Relaxed structures: C6H10Cl4N4Pt

In C6H10Cl4N4Pt at 1.5 GPa, every Pt atom was replaced by Pd or Sn. Each began in the structure of C6H10Cl4N4Pt, and the atoms and the lattice relaxed at 1.5 GPa within its symmetry.

C6H10Cl4N4Pd (P-1), at 1.5 GPa, relaxed in HSE06+D3 (VASP):
{"group": "P-1", "cell": {"a": 6.764, "b": 6.988, "c": 7.03, "alpha": 71.31, "beta": 67.65, "gamma": 79.03}, "sites": [["C", "2i", 0.1846, 0.7682, 0.7038], ["C", "2i", 0.1978, 0.9385, 0.7577], ["C", "2i", 0.2495, 0.0914, 0.5681], ["Cl", "2i", 0.1694, 0.5653, 0.2368], ["Cl", "2i", 0.3635, 0.2605, 0.9343], ["H", "2i", 0.1453, 0.617, 0.8002], ["H", "2i", 0.1758, 0.9481, 0.9139], ["H", "2i", 0.2259, 0.7334, 0.399], ["H", "2i", 0.2742, 0.2482, 0.5341], ["H", "2i", 0.3039, 0.0837, 0.2499], ["N", "2i", 0.2281, 0.8192, 0.4937], ["N", "2i", 0.2661, 0.0144, 0.4116], ["Pd", "1e", 0.5, 0.5, 0]]}

C6H10Cl4N4Pd (P-1), at 1.5 GPa, relaxed in rVV10 (our DFT code):
{"group": "P-1", "cell": {"a": 6.672, "b": 7.002, "c": 7.01, "alpha": 70.73, "beta": 68.12, "gamma": 78.47}, "sites": [["C", "2i", 0.1842, 0.766, 0.711], ["C", "2i", 0.1958, 0.9382, 0.7639], ["C", "2i", 0.2478, 0.0928, 0.572], ["Cl", "2i", 0.159, 0.5637, 0.2419], ["Cl", "2i", 0.3633, 0.2571, 0.9281], ["H", "2i", 0.1444, 0.6139, 0.8087], ["H", "2i", 0.1725, 0.9477, 0.9216], ["H", "2i", 0.2269, 0.7308, 0.4022], ["H", "2i", 0.2715, 0.2509, 0.5372], ["H", "2i", 0.3059, 0.0847, 0.2487], ["N", "2i", 0.2295, 0.8167, 0.4978], ["N", "2i", 0.2667, 0.0155, 0.4131], ["Pd", "1e", 0.5, 0.5, 0]]}

C6H10Cl4N4Pd (P-1), at 1.5 GPa, relaxed in r2SCAN+D3(BJ) (our DFT code):
{"group": "P-1", "cell": {"a": 6.646, "b": 6.967, "c": 6.97, "alpha": 70.97, "beta": 78.54, "gamma": 67.98}, "sites": [["C", "2i", 0.185, 0.7094, 0.7674], ["C", "2i", 0.1984, 0.7622, 0.9389], ["C", "2i", 0.2493, 0.5704, 0.0927], ["Cl", "2i", 0.1617, 0.2387, 0.5638], ["Cl", "2i", 0.3656, 0.9285, 0.2595], ["H", "2i", 0.1457, 0.807, 0.6157], ["H", "2i", 0.1774, 0.9194, 0.9482], ["H", "2i", 0.2244, 0.4016, 0.7327], ["H", "2i", 0.2742, 0.5352, 0.2501], ["H", "2i", 0.3039, 0.2491, 0.084], ["N", "2i", 0.2275, 0.497, 0.8182], ["N", "2i", 0.265, 0.4128, 0.0153], ["Pd", "1f", 0.5, 0, 0.5]]}

C6H10Cl4N4Sn (P-1), at 1.5 GPa, relaxed in HSE06+D3 (VASP):
{"group": "P-1", "cell": {"a": 6.973, "b": 7.036, "c": 7.289, "alpha": 75.16, "beta": 67.49, "gamma": 73.64}, "sites": [["C", "2i", 0.2497, 0.8086, 0.0785], ["C", "2i", 0.2948, 0.8313, 0.2408], ["C", "2i", 0.4448, 0.7443, 0.9383], ["Cl", "2i", 0.0756, 0.6529, 0.7651], ["Cl", "2i", 0.2552, 0.145, 0.5709], ["H", "2i", 0.097, 0.8377, 0.0619], ["H", "2i", 0.1945, 0.886, 0.3793], ["H", "2i", 0.2417, 0.3105, 0.0489], ["H", "2i", 0.4058, 0.2107, 0.72], ["H", "2i", 0.4841, 0.7162, 0.7883], ["N", "2i", 0.4053, 0.2718, 0.9844], ["N", "2i", 0.4958, 0.2211, 0.8016], ["Sn", "1g", 0, 0.5, 0.5]]}

C6H10Cl4N4Sn (P-1), at 1.5 GPa, relaxed in rVV10 (our DFT code):
{"group": "P-1", "cell": {"a": 6.959, "b": 6.959, "c": 7.268, "alpha": 74.57, "beta": 67.12, "gamma": 73.7}, "sites": [["C", "2i", 0.2489, 0.8115, 0.075], ["C", "2i", 0.2923, 0.8311, 0.2411], ["C", "2i", 0.446, 0.7451, 0.9337], ["Cl", "2i", 0.0859, 0.6515, 0.7654], ["Cl", "2i", 0.254, 0.1346, 0.5736], ["H", "2i", 0.0953, 0.8437, 0.0572], ["H", "2i", 0.191, 0.8873, 0.3805], ["H", "2i", 0.2364, 0.3161, 0.0505], ["H", "2i", 0.4047, 0.2145, 0.7174], ["H", "2i", 0.4864, 0.7189, 0.7814], ["N", "2i", 0.4025, 0.2757, 0.9866], ["N", "2i", 0.4958, 0.2258, 0.7993], ["Sn", "1g", 0, 0.5, 0.5]]}

C6H10Cl4N4Sn (P-1), at 1.5 GPa, relaxed in r2SCAN+D3(BJ) (our DFT code):
{"group": "P-1", "cell": {"a": 6.93, "b": 6.952, "c": 7.233, "alpha": 67.41, "beta": 74.97, "gamma": 72.97}, "sites": [["C", "2i", 0.1699, 0.7071, 0.7588], ["C", "2i", 0.1909, 0.7504, 0.9243], ["C", "2i", 0.2549, 0.5534, 0.0662], ["Cl", "2i", 0.1349, 0.2512, 0.5767], ["Cl", "2i", 0.3502, 0.916, 0.2354], ["H", "2i", 0.1156, 0.8087, 0.6186], ["H", "2i", 0.1612, 0.9036, 0.9413], ["H", "2i", 0.2115, 0.4051, 0.7194], ["H", "2i", 0.2822, 0.5126, 0.2181], ["H", "2i", 0.313, 0.2379, 0.0508], ["N", "2i", 0.2231, 0.4958, 0.8008], ["N", "2i", 0.2729, 0.4029, 0.9872], ["Sn", "1f", 0.5, 0, 0.5]]}
